Relaxed structures from a DFT study of Cu on Ga's site in GaAs (F-43m)

They can include metastable forms, forms that only their symmetry keeps from distorting, and reference structures, such as a clean host or a free molecule. Many lattices were held, and may come from another functional.

A supercell with the defect (32 As, 1 Cu and 31 Ga atoms, charge -2), relaxed in r2SCAN:
64
Lattice="0 11.3437 0 -11.3437 0 0 0 0 11.3437" pbc="T T T"
Ga -5.672 0 0
Cu 0 -0.001 0
Ga -5.672 5.672 0
Ga 0 5.672 0
Ga -8.541 2.804 0.052
Ga -2.804 8.54 0.052
As -9.984 1.36 1.36
As -4.236 1.414 1.414
As -1.415 4.236 1.414
As -7.088 4.256 1.415
As -9.93 7.108 1.414
As -4.256 7.088 1.415
As -7.108 9.93 1.414
As -1.361 9.983 1.36
Ga -8.54 0.052 2.803
Ga -11.292 2.804 2.803
Ga -5.668 2.827 2.827
Ga -8.517 5.677 2.827
Ga -2.828 5.667 2.827
Ga -5.677 8.516 2.827
Ga -0.052 8.54 2.804
Ga -2.804 11.292 2.803
As -1.415 1.414 4.236
As -9.93 9.93 4.236
As -7.088 1.415 4.256
As -9.929 4.256 4.255
As -4.251 4.251 4.25
As -7.093 7.093 4.25
As -1.416 7.088 4.256
As -4.256 9.928 4.255
Ga -5.672 0 5.672
Ga 0 0 5.672
Ga -8.517 2.827 5.676
Ga -2.828 2.827 5.667
Ga -5.672 5.672 5.672
Ga 0 5.672 5.672
Ga -8.517 8.516 5.667
Ga -2.828 8.516 5.676
As -9.93 1.414 7.107
As -4.256 1.416 7.087
As -7.093 4.251 7.093
As -1.416 4.256 7.088
As -9.929 7.088 7.087
As -4.251 7.093 7.093
As -7.088 9.928 7.088
As -1.415 9.93 7.107
Ga -2.804 0.052 8.54
Ga -5.677 2.827 8.516
Ga -0.053 2.804 8.54
Ga -8.517 5.667 8.516
Ga -2.828 5.677 8.516
Ga -11.292 8.54 8.539
Ga -5.668 8.516 8.516
Ga -8.54 11.292 8.54
As -7.108 1.414 9.929
As -9.93 4.236 9.929
As -4.256 4.256 9.928
As -7.088 7.088 9.928
As -1.415 7.108 9.929
As -4.236 9.93 9.929
As -1.361 1.36 9.983
As -9.983 9.983 9.983
Ga -2.804 2.804 11.291
Ga -8.54 8.54 11.291

A supercell with the defect (108 As, 1 Cu and 107 Ga atoms, charge -2), relaxed in r2SCAN:
216
Lattice="0 17.0155 0 -17.0155 0 0 0 0 17.0155" pbc="T T T"
Ga -11.367 -0.001 0.001
Ga -5.648 0.001 -0.001
Ga -8.508 2.832 0
Ga -0.001 5.649 0.001
Ga -11.346 5.67 0.008
Ga -14.184 8.507 0
Ga -8.507 8.508 0.001
Ga -2.831 8.509 -0.001
Ga -5.669 11.347 0.005
Ga 0.001 11.367 -0.001
Ga -8.507 14.184 -0.001
Ga -14.217 2.799 0.058
Ga -2.798 14.218 0.052
As -15.658 1.358 1.365
As -9.932 1.416 1.417
As -4.229 1.415 1.413
As -1.414 4.228 1.414
As -12.76 4.256 1.417
As -7.087 4.251 1.418
As -15.6 7.084 1.417
As -9.924 7.092 1.419
As -4.251 7.086 1.418
As -12.765 9.929 1.418
As -7.091 9.925 1.418
As -1.415 9.932 1.415
As -15.6 12.786 1.413
As -9.929 12.765 1.418
As -4.254 12.762 1.413
As -12.787 15.601 1.414
As -7.084 15.6 1.416
As -1.356 15.66 1.356
Ga -8.507 0.001 2.831
Ga -14.212 0.056 2.803
Ga -16.959 2.804 2.803
Ga -11.349 2.839 2.839
Ga -5.654 2.822 2.82
Ga -14.177 5.667 2.839
Ga -8.505 5.669 2.834
Ga -2.821 5.655 2.821
Ga -11.346 8.511 2.834
Ga -5.667 8.507 2.833
Ga 0.001 8.509 2.831
Ga -8.509 11.348 2.833
Ga -14.194 11.361 2.821
Ga -2.836 11.352 2.836
Ga -11.36 14.195 2.821
Ga -5.663 14.18 2.836
Ga -0.052 14.218 2.798
Ga -2.798 16.964 2.798
As -1.413 1.415 4.229
As -4.249 4.249 4.249
As -12.766 12.767 4.249
As -15.6 15.603 4.229
As -12.757 1.416 4.26
As -7.086 1.418 4.251
As -15.599 4.258 4.259
As -9.923 4.255 4.255
As -12.761 7.093 4.255
As -7.087 7.089 4.253
As -1.418 7.086 4.251
As -15.597 9.93 4.251
As -9.926 9.928 4.253
As -4.253 9.925 4.253
As -7.09 12.763 4.253
As -1.413 12.762 4.254
As -9.929 15.598 4.251
As -4.254 15.603 4.254
Ga 0.001 0.001 5.648
Ga -11.343 0.005 5.672
Ga -14.177 2.838 5.668
Ga -8.505 2.834 5.669
Ga -2.821 2.822 5.654
Ga -17.01 5.672 5.672
Ga -11.344 5.671 5.672
Ga -5.666 5.667 5.666
Ga -14.182 8.511 5.669
Ga -8.507 8.508 5.669
Ga -2.833 8.507 5.667
Ga -11.349 11.35 5.666
Ga -5.669 11.346 5.669
Ga -0.005 11.347 5.669
Ga -14.194 14.195 5.654
Ga -8.509 14.183 5.667
Ga -2.836 14.18 5.663
Ga -5.669 17.01 5.669
As -15.599 1.416 7.086
As -9.923 1.419 7.094
As -4.251 1.418 7.086
As -12.761 4.254 7.094
As -7.088 4.254 7.088
As -1.418 4.251 7.087
As -15.597 7.092 7.094
As -9.925 7.09 7.09
As -4.253 7.089 7.087
As -12.762 9.927 7.088
As -7.089 9.927 7.089
As -1.418 9.925 7.091
As -15.597 12.765 7.086
As -9.926 12.762 7.087
As -4.253 12.763 7.09
As -12.765 15.598 7.087
As -7.091 15.598 7.091
As -1.415 15.6 7.084
Ga -14.184 0 8.508
Ga -8.507 -0.001 8.507
Ga -2.831 0.001 8.507
Ga -11.348 2.832 8.512
Ga -5.669 2.834 8.505
Ga 0 2.832 8.508
Ga -14.183 5.668 8.512
Ga -8.508 5.669 8.508
Ga -2.834 5.669 8.505
Ga -11.346 8.507 8.508
Ga -5.669 8.508 8.507
Ga -0.001 8.508 8.507
Ga -14.182 11.347 8.505
Ga -8.507 11.346 8.507
Ga -2.833 11.348 8.509
Ga -11.346 14.182 8.505
Ga -5.668 14.183 8.509
Ga 0.001 14.184 8.507
As -12.766 1.416 9.932
As -7.094 1.419 9.923
As -1.417 1.416 9.932
As -15.599 4.249 9.932
As -9.929 4.253 9.929
As -4.255 4.255 9.923
As -12.763 7.087 9.929
As -7.09 7.09 9.925
As -1.419 7.092 9.924
As -15.597 9.922 9.923
As -9.925 9.925 9.925
As -4.253 9.928 9.926
As -12.761 12.76 9.923
As -7.087 12.762 9.926
As -1.418 12.765 9.929
As -15.6 15.598 9.932
As -9.924 15.596 9.924
As -4.251 15.598 9.929
Ga -5.672 0.005 11.343
Ga -8.512 2.832 11.348
Ga -2.839 2.839 11.349
Ga -5.672 5.671 11.344
Ga -0.008 5.67 11.346
Ga -14.183 8.503 11.348
Ga -8.508 8.507 11.346
Ga -2.834 8.511 11.346
Ga -17.01 11.344 11.343
Ga -11.344 11.344 11.344
Ga -5.666 11.35 11.349
Ga -14.177 14.177 11.349
Ga -8.505 14.182 11.346
Ga -11.346 17.008 11.346
Ga -0.001 -0.001 11.367
Ga -14.197 2.819 11.364
Ga -11.351 5.664 11.351
Ga -2.821 14.195 11.36
As -15.604 1.411 12.79
As -9.932 1.416 12.766
As -4.259 1.416 12.757
As -12.769 4.247 12.769
As -7.094 4.254 12.761
As -1.417 4.256 12.76
As -15.599 7.084 12.766
As -9.929 7.087 12.763
As -4.255 7.093 12.761
As -12.761 9.921 12.761
As -7.088 9.927 12.762
As -1.418 9.929 12.765
As -15.599 12.756 12.757
As -9.923 12.76 12.761
As -4.249 12.767 12.766
As -12.76 15.598 12.76
As -7.087 15.598 12.765
As -1.415 15.601 12.787
Ga -8.508 0 14.184
Ga -2.803 0.056 14.212
Ga -11.364 2.819 14.197
Ga -5.668 2.838 14.177
Ga -0.058 2.799 14.217
Ga -14.197 5.652 14.197
Ga -8.512 5.668 14.183
Ga -2.839 5.667 14.177
Ga -11.348 8.503 14.183
Ga -5.669 8.511 14.182
Ga 0 8.507 14.184
Ga -14.177 11.347 14.177
Ga -8.505 11.347 14.182
Ga -2.821 11.361 14.194
Ga -16.959 14.213 14.212
Ga -11.349 14.177 14.177
Ga -5.654 14.195 14.194
Ga -14.217 16.957 14.216
As -12.79 1.411 15.604
As -7.086 1.416 15.599
As -15.604 4.225 15.604
As -9.932 4.249 15.599
As -4.259 4.258 15.599
As -12.766 7.084 15.599
As -7.094 7.092 15.597
As -1.417 7.084 15.6
As -15.599 9.93 15.599
As -9.923 9.922 15.597
As -4.251 9.93 15.597
As -12.757 12.756 15.599
As -7.086 12.765 15.597
As -1.413 12.786 15.6
As -9.932 15.598 15.6
As -4.229 15.603 15.6
As -1.365 1.358 15.658
As -15.658 15.651 15.658
Cu -17.013 0.002 17.013
Ga -2.803 2.804 16.959
Ga -5.672 5.672 17.01
Ga -11.343 11.344 17.01
Ga -14.212 14.213 16.959

A supercell with the defect (32 As, 1 Cu and 31 Ga atoms, charge -2), relaxed in HSE06 with r2SCAN's correction to the forces for the k-mesh:
64
Lattice="0 11.3332 0 -11.3332 0 0 0 0 11.3332" pbc="T T T"
Cu -11.332 0 -0.001
Ga -5.667 0 0
Ga -5.667 5.666 0
Ga 0 5.667 0
Ga -8.529 2.804 0.051
Ga -2.805 8.528 0.053
As -9.963 1.37 1.369
As -4.232 1.413 1.413
As -1.413 4.233 1.413
As -7.079 4.254 1.414
As -9.92 7.101 1.413
As -4.254 7.079 1.415
As -7.1 9.921 1.413
As -1.37 9.963 1.37
Ga -8.53 0.052 2.804
Ga -11.282 2.803 2.804
Ga -5.662 2.824 2.825
Ga -8.509 5.671 2.825
Ga -2.825 5.661 2.825
Ga -5.672 8.508 2.825
Ga -0.053 8.528 2.805
Ga -2.805 11.28 2.805
As -1.413 1.413 4.232
As -4.247 4.247 4.247
As -7.087 7.086 4.247
As -9.92 9.921 4.232
As -7.08 1.414 4.253
As -9.919 4.253 4.252
As -1.415 7.079 4.254
As -4.254 9.918 4.254
Ga -5.667 0 5.667
Ga 0 0 5.667
Ga -8.509 2.825 5.671
Ga -2.825 2.824 5.662
Ga -5.667 5.666 5.667
Ga 0.001 5.666 5.667
Ga -8.509 8.509 5.662
Ga -2.825 8.508 5.672
As -9.92 1.414 7.1
As -4.252 1.414 7.08
As -7.086 4.247 7.086
As -1.414 4.254 7.079
As -9.919 7.081 7.08
As -4.247 7.086 7.087
As -7.079 9.919 7.079
As -1.413 9.921 7.1
Ga -2.804 0.052 8.53
Ga -5.671 2.825 8.509
Ga -0.052 2.804 8.529
Ga -8.509 5.662 8.509
Ga -2.825 5.671 8.509
Ga -11.282 8.529 8.53
Ga -5.662 8.508 8.509
Ga -8.529 11.282 8.529
As -7.1 1.414 9.92
As -9.92 4.234 9.92
As -4.252 4.253 9.919
As -7.08 7.081 9.919
As -1.413 7.101 9.92
As -4.232 9.921 9.92
As -1.368 1.37 9.964
As -9.963 9.964 9.963
Ga -2.804 2.803 11.282
Ga -8.53 8.529 11.282

A supercell with the defect (32 As, 1 Cu and 31 Ga atoms, charge -2), relaxed in PBEsol with r2SCAN's correction to the forces for the k-mesh:
64
Lattice="0 11.3667 0 -11.3667 0 0 0 0 11.3667" pbc="T T T"
Ga -5.683 -0.001 0.001
Ga -5.684 5.683 0.001
Ga -0.001 5.683 0.001
Ga -8.56 2.807 0.055
Ga -2.807 8.56 0.053
As -1.349 10.018 1.349
As -10.014 1.352 1.354
As -4.242 1.418 1.416
As -1.417 4.243 1.416
As -7.103 4.264 1.418
As -9.949 7.125 1.417
As -4.262 7.105 1.416
As -7.124 9.95 1.417
Ga -8.558 0.053 2.809
Ga -11.314 2.808 2.809
Ga -5.679 2.832 2.833
Ga -8.534 5.688 2.833
Ga -2.833 5.679 2.833
Ga -5.688 8.534 2.833
Ga -0.053 8.56 2.807
Ga -2.807 11.314 2.807
As -1.416 1.418 4.242
As -9.949 9.95 4.242
As -7.103 1.419 4.264
As -9.948 4.264 4.264
As -4.259 4.26 4.259
As -7.107 7.108 4.259
As -1.416 7.105 4.262
As -4.262 9.95 4.262
Ga -0.001 -0.001 5.683
Ga -8.535 2.831 5.69
Ga -2.834 2.832 5.679
Ga -5.684 5.683 5.684
Ga -0.001 5.683 5.684
Ga -8.535 8.533 5.679
Ga -2.833 8.534 5.688
Ga -5.683 11.366 5.684
As -9.951 1.416 7.125
As -4.264 1.419 7.103
As -7.108 4.259 7.108
As -1.418 4.263 7.103
As -9.948 7.103 7.103
As -4.259 7.108 7.107
As -7.103 9.949 7.103
As -1.417 9.95 7.124
Ga -5.69 2.831 8.535
Ga -8.536 5.677 8.535
Ga -2.834 5.688 8.534
Ga -5.679 8.533 8.534
Ga -2.809 0.053 8.558
Ga -0.056 2.807 8.56
Ga -11.314 8.557 8.558
Ga -8.559 11.312 8.559
As -4.264 4.264 9.948
As -7.103 7.103 9.948
As -1.417 7.125 9.949
As -4.242 9.95 9.949
As -7.125 1.416 9.951
As -1.354 1.352 10.015
As -9.951 4.241 9.951
As -10.014 10.012 10.014
Ga -2.809 2.808 11.313
Ga -8.558 8.557 11.314
Cu -11.362 0.003 11.363
